Monoclinic TiSn2Pt2Se10 from first principles

The starting structure is that of PtSe2 (P-3m1), with 1/5 of the Pt replaced by Ti and 2/5 of the Pt replaced by Sn in one ordered arrangement.

How was it computed?
Our DFT code relaxed the cell in r2SCAN+D3(BJ), with our DFT code's soft PAW datasets, plane waves to 500 eV, Gaussian smearing of 0.1 eV. That geometry also served for the hybrid HSE06+D3(BJ) (our DFT code) and the hybrid HISS (our DFT code). A copy was also relaxed with rVV10 (our DFT code).

Computing times, on virtual CPUs of a shared AMD EPYC server
Method | k-points | One run
r2SCAN+D3(BJ) (our DFT code) | 8×6×8 | 2 min on 4 CPUs
r2SCAN+D3(BJ) (VASP) | 8×6×8 | not given
rVV10 (our DFT code) | 8×6×8 | 2 min on 8 CPUs
r2SCAN+D3(BJ)-ATM (our DFT code) | 8×6×8 | 86 s on 4 CPUs
HISS (our DFT code) | 8×6×8 | 2.7 min on 16 CPUs
HSE06+D3(BJ) (our DFT code) | 8×6×8 | 2.6 min on 16 CPUs
One run is the wall time to compute the 15-atom cell from scratch, at fixed geometry with those k-points, plus any analysis of its bands, orbitals and charges, which differs between methods.

Spin-orbit coupling is left out of the properties listed below, though the crystal holds Pt. HISS is a doubly range-separated hybrid on PBE, with exact exchange only at middle range. The density of states is a broadened average over interpolated bands, and can be 20% or more from the value at the Fermi level itself.

Where are the atoms?
data_TiSn2Pt2Se10
_symmetry_space_group_name_H-M 'C2/m'
_symmetry_Int_Tables_number 12
_cell_length_a 32.309
_cell_length_b 3.733
_cell_length_c 5.923
_cell_angle_alpha 90
_cell_angle_beta 90.1
_cell_angle_gamma 90
loop_
_atom_site_label
_atom_site_fract_x
_atom_site_fract_y
_atom_site_fract_z
Ti1 0 0 0
Se1 0.0645 0 0.2599
Se2 0.4694 0 0.2539
Se3 0.1381 0 0.7448
Se4 0.672 0 0.2311
Se5 0.266 0 0.2244
Sn1 0.4003 0 0.0036
Pt1 0.7992 0 0.0043

What does the calculation predict?
Property | Method and value
Band gap (eV) | r2SCAN+D3(BJ) gives 0.04, HSE06+D3(BJ) gives 0.38, rVV10 gives 0.00, HISS gives 0.58
Formation energy (eV/atom) | r2SCAN+D3(BJ) gives −0.598, rVV10 gives −0.464
Volume per atom (Å³) | r2SCAN+D3(BJ) gives 23.81, rVV10 gives 24.35
Density of states within 0.4 eV of E_F (states/eV per atom) | rVV10 gives 0.29